Relaxed structures: NaAlSe2

In NaAlSe2, every Se atom was replaced by S or Te. Each began in the structure of NaAlSe2, and the atoms and the lattice relaxed within its symmetry.

NaAlSe2 (C2), relaxed in LDA (GPAW):
{"group": "C2", "cell": {"a": 5.941, "b": 13.771, "c": 6.772, "beta": 90.35}, "sites": [["Al", "2a", 0, 0.2565, 0], ["Al", "2a", 0, 0.7459, 0], ["Na", "2a", 0, 0.0001, 0], ["Na", "2b", 0, 0.7445, 0.5], ["Se", "4c", 0.2394, 0.1553, 0.8063], ["Se", "4c", 0.2403, 0.8465, 0.8045]]}

NaAlS2 (C2), relaxed in PBEsol (our DFT code):
{"group": "C2", "cell": {"a": 5.746, "b": 13.512, "c": 6.691, "beta": 90.12}, "sites": [["Al", "2a", 0, 0.2548, 0], ["Al", "2a", 0, 0.7434, 0], ["Na", "2a", 0, 0.9997, 0], ["Na", "2b", 0, 0.254, 0.5], ["S", "4c", 0.2402, 0.1584, 0.1856], ["S", "4c", 0.2415, 0.8403, 0.1844]]}

NaAlS2 (C2), relaxed in LDA (GPAW):
{"group": "C2", "cell": {"a": 5.702, "b": 13.197, "c": 6.532, "beta": 90.02}, "sites": [["Al", "2a", 0, 0.2573, 0], ["Al", "2a", 0, 0.7448, 0], ["Na", "2a", 0, 0.0004, 0], ["Na", "2b", 0, 0.7451, 0.5], ["S", "4c", 0.2393, 0.8433, 0.8107], ["S", "4c", 0.2403, 0.1581, 0.812]]}

NaAlTe2 (C2), relaxed in PBEsol (our DFT code):
{"group": "C2", "cell": {"a": 6.454, "b": 15.195, "c": 7.383, "beta": 90.24}, "sites": [["Al", "2a", 0, 0.2553, 0], ["Al", "2a", 0, 0.747, 0], ["Na", "2a", 0, 0.9994, 0], ["Na", "2b", 0, 0.7454, 0.5], ["Te", "4c", 0.2402, 0.1538, 0.8037], ["Te", "4c", 0.2426, 0.8479, 0.8015]]}

NaAlTe2 (C2), relaxed in LDA (GPAW):
{"group": "C2", "cell": {"a": 6.391, "b": 14.857, "c": 7.158, "beta": 91.08}, "sites": [["Al", "2a", 0, 0.2562, 0], ["Al", "2a", 0, 0.7472, 0], ["Na", "2a", 0, 0.9998, 0], ["Na", "2b", 0, 0.7423, 0.5], ["Te", "4c", 0.2361, 0.1523, 0.7992], ["Te", "4c", 0.2395, 0.8501, 0.7966]]}

NaAlS2 (C2), held on the lattice of NaAlSe2, relaxed in r2SCAN (our DFT code):
{"group": "C2", "cell": {"a": 6.006, "b": 14.168, "c": 6.939, "beta": 90.17}, "sites": [["Al", "2a", 0, 0.2558, 0], ["Al", "2a", 0, 0.7455, 0], ["Na", "2a", 0, 0.0002, 0], ["Na", "2b", 0, 0.7469, 0.5], ["S", "4c", 0.2379, 0.836, 0.8253], ["S", "4c", 0.2417, 0.1651, 0.8261]]}

NaAlS2 (C2), held on the lattice of NaAlSe2, relaxed in PBEsol (our DFT code):
{"group": "C2", "cell": {"a": 5.99, "b": 14.102, "c": 6.949, "beta": 90.11}, "sites": [["Al", "2a", 0, 0.256, 0], ["Al", "2a", 0, 0.7452, 0], ["Na", "2a", 0, 0.0001, 0], ["Na", "2b", 0, 0.7471, 0.5], ["S", "4c", 0.2375, 0.8366, 0.8246], ["S", "4c", 0.2413, 0.1645, 0.8255]]}

NaAlS2 (C2), held on the lattice of NaAlSe2, relaxed in LDA (GPAW):
{"group": "C2", "cell": {"a": 5.941, "b": 13.771, "c": 6.772, "beta": 90.38}, "sites": [["Al", "2a", 0, 0.2567, 0], ["Al", "2a", 0, 0.7448, 0], ["Na", "2a", 0, 0.0003, 0], ["Na", "2b", 0, 0.7464, 0.5], ["S", "4c", 0.236, 0.8383, 0.821], ["S", "4c", 0.2397, 0.1629, 0.8218]]}
